Relaxed structures: Ba3LaY3O9

In Ba3LaY3O9, every Ba atom was replaced by Ca or Sr. Each began in the structure of Ba3LaY3O9, and the atoms and the lattice relaxed within its symmetry.

Ba3LaY3O9 (R3), relaxed in LDA (VASP):
{"group": "R3", "cell": {"a": 6.022, "c": 25.846}, "sites": [["Ba", "3a", 0, 0, 0.0008], ["Ba", "3a", 0, 0, 0.4387], ["Ba", "3a", 0, 0, 0.8372], ["La", "3a", 0, 0, 0.6985], ["O", "9b", 0.0133, 0.437, 0.8604], ["O", "9b", 0.0722, 0.7208, 0.2981], ["O", "9b", 0.0915, 0.3384, 0.7528], ["Y", "3a", 0, 0, 0.1359], ["Y", "3a", 0, 0, 0.2583], ["Y", "3a", 0, 0, 0.574]]}

Ca3LaY3O9 (R3), relaxed in PBEsol (our DFT code):
{"group": "R3", "cell": {"a": 5.801, "c": 25.224}, "sites": [["Ca", "3a", 0, 0, 0.1147], ["Ca", "3a", 0, 0, 0.5571], ["Ca", "3a", 0, 0, 0.9906], ["La", "3a", 0, 0, 0.2978], ["O", "9b", 0.0294, 0.69, 0.0431], ["O", "9b", 0.0383, 0.3689, 0.5921], ["O", "9b", 0.0591, 0.3553, 0.474], ["Y", "3a", 0, 0, 0.429], ["Y", "3a", 0, 0, 0.7393], ["Y", "3a", 0, 0, 0.8668]]}

Sr3LaY3O9 (R3), relaxed in PBEsol (our DFT code):
{"group": "R3", "cell": {"a": 5.944, "c": 25.75}, "sites": [["La", "3a", 0, 0, 0.6991], ["O", "9b", 0.0139, 0.4137, 0.86], ["O", "9b", 0.0491, 0.6948, 0.2974], ["O", "9b", 0.0638, 0.3442, 0.7509], ["Sr", "3a", 0, 0, 0.0036], ["Sr", "3a", 0, 0, 0.4431], ["Sr", "3a", 0, 0, 0.8374], ["Y", "3a", 0, 0, 0.135], ["Y", "3a", 0, 0, 0.2597], ["Y", "3a", 0, 0, 0.5741]]}

Sr3LaY3O9 (R3), relaxed in LDA (VASP):
{"group": "R3", "cell": {"a": 5.893, "c": 25.558}, "sites": [["La", "3a", 0, 0, 0.6988], ["O", "9b", 0.0137, 0.4142, 0.8599], ["O", "9b", 0.049, 0.6946, 0.2974], ["O", "9b", 0.0639, 0.3436, 0.7511], ["Sr", "3a", 0, 0, 0.004], ["Sr", "3a", 0, 0, 0.4439], ["Sr", "3a", 0, 0, 0.8364], ["Y", "3a", 0, 0, 0.1351], ["Y", "3a", 0, 0, 0.2595], ["Y", "3a", 0, 0, 0.5741]]}

Sr3LaY3O9 (R3), held on the lattice of Ba3LaY3O9, relaxed in r2SCAN (our DFT code):
{"group": "R3", "cell": {"a": 6.129, "c": 26.23}, "sites": [["La", "3a", 0, 0, 0.6997], ["O", "9b", 0.0141, 0.4171, 0.8601], ["O", "9b", 0.0525, 0.698, 0.2971], ["O", "9b", 0.0678, 0.3444, 0.751], ["Sr", "3a", 0, 0, 0.0031], ["Sr", "3a", 0, 0, 0.4423], ["Sr", "3a", 0, 0, 0.8383], ["Y", "3a", 0, 0, 0.135], ["Y", "3a", 0, 0, 0.2599], ["Y", "3a", 0, 0, 0.5741]]}

Sr3LaY3O9 (R3), held on the lattice of Ba3LaY3O9, relaxed in PBEsol (our DFT code):
{"group": "R3", "cell": {"a": 6.077, "c": 26.044}, "sites": [["La", "3a", 0, 0, 0.6996], ["O", "9b", 0.0148, 0.4158, 0.8602], ["O", "9b", 0.0532, 0.6981, 0.2974], ["O", "9b", 0.0664, 0.3443, 0.751], ["Sr", "3a", 0, 0, 0.0028], ["Sr", "3a", 0, 0, 0.442], ["Sr", "3a", 0, 0, 0.8378], ["Y", "3a", 0, 0, 0.135], ["Y", "3a", 0, 0, 0.2599], ["Y", "3a", 0, 0, 0.574]]}
